Relaxed structures: ZrO2

A uniaxial stress strained ZrO2 along [001]. Positive strain is tensile. The atoms and the rest of the lattice relaxed, so that the only stress is the imposed one.

ZrO2 (P21/c), relaxed in LDA (VASP):
{"group": "P2_1/c", "cell": {"a": 5.092, "b": 5.191, "c": 5.244, "beta": 99.46}, "sites": [["O", "4e", 0.0735, 0.157, 0.8359], ["O", "4e", 0.4475, 0.7417, 0.9819], ["Zr", "4e", 0.2778, 0.0422, 0.2093]]}

ZrO2 (P21/c), -2% uniaxial strain along [001], relaxed in LDA (VASP):
{"group": "P2_1/c", "cell": {"a": 5.086, "b": 5.223, "c": 5.139, "beta": 98.85}, "sites": [["O", "4e", 0.0806, 0.1429, 0.8229], ["O", "4e", 0.4477, 0.7406, 0.9849], ["Zr", "4e", 0.2769, 0.0406, 0.2102]]}

ZrO2 (P21/c), -1% uniaxial strain along [001], relaxed in LDA (VASP):
{"group": "P2_1/c", "cell": {"a": 5.088, "b": 5.208, "c": 5.191, "beta": 99.17}, "sites": [["O", "4e", 0.0773, 0.1495, 0.8291], ["O", "4e", 0.4475, 0.7411, 0.9835], ["Zr", "4e", 0.2775, 0.0414, 0.2097]]}

ZrO2 (P21/c), +1% uniaxial strain along [001], relaxed in LDA (VASP):
{"group": "P2_1/c", "cell": {"a": 5.096, "b": 5.17, "c": 5.296, "beta": 99.73}, "sites": [["O", "4e", 0.069, 0.1661, 0.8438], ["O", "4e", 0.4479, 0.7426, 0.9802], ["Zr", "4e", 0.2778, 0.0429, 0.2092]]}

ZrO2 (P21/c), +2% uniaxial strain along [001], relaxed in LDA (VASP):
{"group": "P2_1/c", "cell": {"a": 5.097, "b": 5.147, "c": 5.348, "beta": 99.93}, "sites": [["O", "4e", 0.0648, 0.1746, 0.8512], ["O", "4e", 0.4485, 0.7435, 0.9784], ["Zr", "4e", 0.2776, 0.0435, 0.2094]]}

ZrO2 (P21/c), +2% uniaxial strain along [001], other dimensions held, relaxed in LDA (VASP):
{"group": "P2_1/c", "cell": {"a": 5.094, "b": 5.191, "c": 5.348, "beta": 99.65}, "sites": [["O", "4e", 0.0663, 0.1716, 0.8494], ["O", "4e", 0.4488, 0.7429, 0.978], ["Zr", "4e", 0.2775, 0.0436, 0.2098]]}
